Relaxed structures: Sn2S3Te

In a sheet of Sn2S3Te, one S atom in 18 (site 2 of 3) was replaced by N, P or Sb. All runs used one cell of 36 atoms, in which the atoms and the in-plane lattice relaxed.

A sheet of Sn2S3Te, relaxed in r2SCAN:
36
Lattice="11.4074 6.5217 0 -11.4074 6.5217 0 0 0 16.4258" pbc="T T F"
Te 0 2.169 6.564
Te -7.605 8.691 6.564
Te -3.802 8.691 6.564
Te 0 8.691 6.564
Te 3.802 8.691 6.564
Te 7.605 8.691 6.564
S -9.506 5.457 7.004
S -5.704 5.457 7.004
S -1.901 5.457 7.004
S 1.901 5.457 7.004
S 5.704 5.457 7.004
S 9.506 5.457 7.004
Sn -7.605 4.376 8.409
Sn -3.802 4.376 8.409
Sn 0 4.376 8.409
Sn 3.802 4.376 8.409
Sn 7.605 4.376 8.409
Sn -9.506 7.587 8.422
Sn -5.704 7.587 8.422
Sn -1.901 7.587 8.422
Sn 1.901 7.587 8.422
Sn 5.704 7.587 8.422
Sn 9.506 7.587 8.422
Sn 0 10.897 8.409
S -1.901 3.254 9.836
S 1.901 3.254 9.836
S -5.704 9.776 9.836
S -1.901 9.776 9.836
S 1.901 9.776 9.836
S 5.704 9.776 9.836
S 0 0.002 9.857
S -7.605 6.524 9.857
S -3.802 6.524 9.857
S 0 6.524 9.857
S 3.802 6.524 9.857
S 7.605 6.524 9.857

A sheet of Sn2S3Te, relaxed in PBEsol:
36
Lattice="11.2176 6.4823 0 -11.2176 6.4823 0 0 0 16.4258" pbc="T T F"
Te 0 2.152 6.54
Te -7.478 8.635 6.54
Te -3.739 8.635 6.54
Te 0 8.635 6.54
Te 3.739 8.635 6.54
Te 7.478 8.635 6.54
S -9.348 5.437 6.979
S -5.609 5.437 6.979
S -1.87 5.437 6.979
S 1.87 5.437 6.979
S 5.609 5.437 6.979
S 9.348 5.437 6.979
Sn -7.478 4.347 8.391
Sn -3.739 4.347 8.391
Sn 0 4.347 8.391
Sn 3.739 4.347 8.391
Sn 7.478 4.347 8.391
Sn 0 10.829 8.391
Sn -9.348 7.534 8.45
Sn -5.609 7.534 8.45
Sn -1.87 7.534 8.45
Sn 1.87 7.534 8.45
Sn 5.609 7.534 8.45
Sn 9.348 7.534 8.45
S -5.609 3.249 9.846
S -1.87 3.249 9.846
S 1.87 3.249 9.846
S 5.609 3.249 9.846
S -1.87 9.732 9.846
S 1.87 9.732 9.846
S -7.478 6.471 9.887
S -3.739 6.471 9.887
S 0 6.471 9.887
S 3.739 6.471 9.887
S 7.478 6.471 9.887
S 0 12.953 9.887

N substituting for S (site 2 of 3) in a sheet of Sn2S3Te, 1 in 18, relaxed in r2SCAN:
36
Lattice="11.1693 6.5152 0 -11.1693 6.5152 0 0 0 16.4258" pbc="T T F"
Te 0.061 2.251 6.517
Te 3.663 2.251 6.517
Te 0.043 8.608 6.518
Te 3.68 8.608 6.518
Te -3.714 8.689 6.487
Te 7.437 8.689 6.487
S -9.308 5.483 6.948
S -5.587 5.469 6.934
S 9.31 5.469 6.934
S -1.792 5.496 6.992
S 5.515 5.496 6.992
N 1.862 5.455 7.683
Sn -3.682 4.384 8.343
Sn 7.405 4.384 8.343
Sn 0.004 10.847 8.332
Sn 3.719 10.847 8.332
Sn -1.831 1.07 8.396
Sn 0.155 4.458 8.418
Sn 3.568 4.458 8.418
Sn -5.615 7.585 8.396
Sn 1.862 7.381 8.51
Sn -9.308 7.545 8.469
Sn -1.867 7.574 8.469
Sn 5.59 7.574 8.469
S -5.554 3.281 9.787
S -1.822 3.263 9.775
S 5.545 3.263 9.775
S -7.433 6.463 9.837
S -3.763 6.525 9.836
S 7.487 6.525 9.836
S 1.862 9.72 9.768
S -1.893 9.796 9.787
S -0.014 12.978 9.837
S 1.862 3.112 9.92
S -0.106 6.575 9.988
S 3.829 6.575 9.988

N substituting for S (site 2 of 3) in a sheet of Sn2S3Te, 1 in 18, relaxed in PBEsol:
36
Lattice="10.9707 6.4882 0 -10.9707 6.4882 0 0 0 16.4258" pbc="T T F"
Te 0.058 2.253 6.493
Te 3.599 2.253 6.493
Te 0.087 8.568 6.5
Te 3.57 8.568 6.5
Te -3.603 8.654 6.467
Te 7.26 8.654 6.467
S -9.142 5.476 6.914
S -5.482 5.452 6.899
S 9.139 5.452 6.899
S -1.746 5.49 6.973
S 5.402 5.49 6.973
N 1.828 5.447 7.644
Sn -3.616 4.367 8.322
Sn 7.272 4.367 8.322
Sn 0.005 10.806 8.309
Sn 3.652 10.806 8.309
Sn 0.144 4.429 8.413
Sn 3.513 4.429 8.413
Sn -5.511 7.549 8.393
Sn 9.168 7.549 8.393
Sn -9.142 7.514 8.482
Sn -1.828 7.539 8.509
Sn 5.485 7.539 8.509
Sn 1.828 7.333 8.582
S -5.462 3.288 9.796
S -1.792 3.259 9.777
S 5.449 3.259 9.777
S 1.828 9.69 9.776
S -1.852 9.776 9.796
S 1.828 3.108 9.939
S -7.293 6.419 9.851
S -3.706 6.477 9.86
S 7.363 6.477 9.86
S -0.021 12.907 9.851
S -0.107 6.523 10.047
S 3.764 6.523 10.047

P substituting for S (site 2 of 3) in a sheet of Sn2S3Te, 1 in 18, relaxed in r2SCAN:
36
Lattice="11.0636 6.6303 0 -11.0636 6.6303 0 0 0 16.4258" pbc="T T F"
Te 0.39 8.905 6.402
Te 3.298 8.905 6.402
Te -0.045 2.259 6.494
Te 3.733 2.259 6.494
Te -3.445 8.853 6.491
Te 7.133 8.853 6.491
S -5.532 5.541 6.9
S 9.22 5.541 6.9
S -9.22 5.63 6.928
S -1.825 5.573 7.022
S 5.513 5.573 7.022
P 1.844 5.693 7.151
Sn -3.701 4.437 8.329
Sn 7.389 4.437 8.329
Sn -7.393 4.482 8.313
Sn 0.017 11.112 8.313
Sn 0.032 4.415 8.439
Sn 3.655 4.415 8.439
Sn -9.22 7.732 8.412
Sn -5.52 7.686 8.351
Sn 9.208 7.686 8.351
Sn -1.846 7.641 8.574
Sn 5.533 7.641 8.574
Sn 1.844 7.534 8.911
S -1.873 3.311 9.781
S -5.586 3.361 9.777
S -7.365 6.59 9.813
S -5.502 9.941 9.781
S 1.844 9.94 9.815
S -1.789 9.992 9.777
S -0.011 13.221 9.813
S 1.844 3.21 9.926
S -3.749 6.594 9.869
S 7.437 6.594 9.869
S -0.134 6.624 10.15
S 3.822 6.624 10.15

P substituting for S (site 2 of 3) in a sheet of Sn2S3Te, 1 in 18, relaxed in PBEsol:
36
Lattice="10.937 6.552 0 -10.937 6.552 0 0 0 16.4258" pbc="T T F"
Te -0.034 2.257 6.466
Te 3.68 2.257 6.466
Te 0.348 8.715 6.462
Te 3.297 8.715 6.462
Te -3.396 8.752 6.458
Te 7.042 8.752 6.458
S -9.114 5.535 6.882
S -5.465 5.488 6.853
S 9.111 5.488 6.853
S -1.788 5.52 6.993
S 5.434 5.52 6.993
P 1.823 5.752 7.202
Sn -7.295 4.416 8.286
Sn -3.653 4.395 8.304
Sn 7.299 4.395 8.304
Sn -5.447 7.604 8.325
Sn 9.092 7.604 8.325
Sn 0.004 10.968 8.286
Sn -9.114 7.632 8.39
Sn 0.039 4.374 8.452
Sn 3.607 4.374 8.452
Sn -1.787 7.569 8.557
Sn 5.432 7.569 8.557
Sn 1.823 7.431 9.093
S -5.509 3.336 9.786
S -1.856 3.26 9.777
S -7.272 6.506 9.798
S -5.435 9.812 9.777
S 1.823 9.84 9.848
S -1.783 9.888 9.786
S -0.02 13.058 9.798
S 1.823 3.162 9.937
S -3.702 6.518 9.854
S 7.347 6.518 9.854
S -0.179 6.503 10.232
S 3.825 6.503 10.232

Sb substituting for S (site 2 of 3) in a sheet of Sn2S3Te, 1 in 18, relaxed in r2SCAN:
36
Lattice="11.529 6.4883 0 -11.529 6.4883 0 0 0 16.4258" pbc="T T F"
Te -0.134 8.559 6.433
Te 3.977 8.559 6.433
Te 0.003 2.101 6.45
Te -7.689 8.59 6.45
Te -3.82 8.599 6.539
Te 7.663 8.599 6.539
Sb 1.921 6.586 6.716
S -5.808 5.354 6.923
S -1.878 11.843 6.923
S -2.045 5.452 6.995
S 5.888 5.452 6.995
S 1.921 11.84 6.969
Sn -7.682 4.331 8.349
Sn -5.795 7.518 8.342
Sn 9.638 7.518 8.342
Sn -9.607 7.558 8.339
Sn -0.004 10.819 8.349
Sn -3.871 4.333 8.363
Sn -0.038 4.321 8.402
Sn 3.881 4.321 8.402
Sn -3.815 10.822 8.363
Sn -1.977 7.501 8.485
Sn 5.82 7.501 8.485
Sn 1.921 7.396 9.401
S 1.921 3.11 9.847
S -1.927 3.207 9.768
S -7.697 6.462 9.778
S -3.931 6.464 9.845
S 7.774 6.464 9.845
S -5.758 9.695 9.768
S -1.909 9.718 9.799
S 5.752 9.718 9.799
S 0.011 12.951 9.778
S 1.921 9.794 9.904
S -0.234 6.536 10.22
S 4.077 6.536 10.22

Sb substituting for S (site 2 of 3) in a sheet of Sn2S3Te, 1 in 18, relaxed in PBEsol:
36
Lattice="11.338 6.4249 0 -11.338 6.4249 0 0 0 16.4258" pbc="T T F"
Te 0.013 2.108 6.423
Te -7.571 8.533 6.423
Te -0.142 8.446 6.466
Te 3.922 8.446 6.466
Te -3.727 8.506 6.515
Te 7.507 8.506 6.515
Sb 1.89 6.353 6.746
S -5.719 5.32 6.893
S -1.84 11.745 6.893
S 1.89 11.745 6.935
S -2.004 5.429 6.974
S 5.784 5.429 6.974
Sn -3.81 4.292 8.342
Sn -5.698 7.456 8.344
Sn 9.477 7.456 8.344
Sn -3.749 10.717 8.342
Sn 0 10.707 8.334
Sn 3.779 10.707 8.334
Sn -0.009 4.312 8.369
Sn 3.789 4.312 8.369
Sn -9.448 7.483 8.351
Sn -1.932 7.423 8.54
Sn 5.712 7.423 8.54
Sn 1.89 7.312 9.38
S 1.89 3.106 9.846
S -5.679 3.22 9.823
S -1.882 3.2 9.761
S -7.572 6.404 9.791
S -5.676 9.624 9.761
S -1.88 9.645 9.823
S 0.014 12.829 9.791
S -3.878 6.396 9.869
S 7.657 6.396 9.869
S 1.89 9.71 9.917
S -0.251 6.42 10.246
S 4.03 6.42 10.246
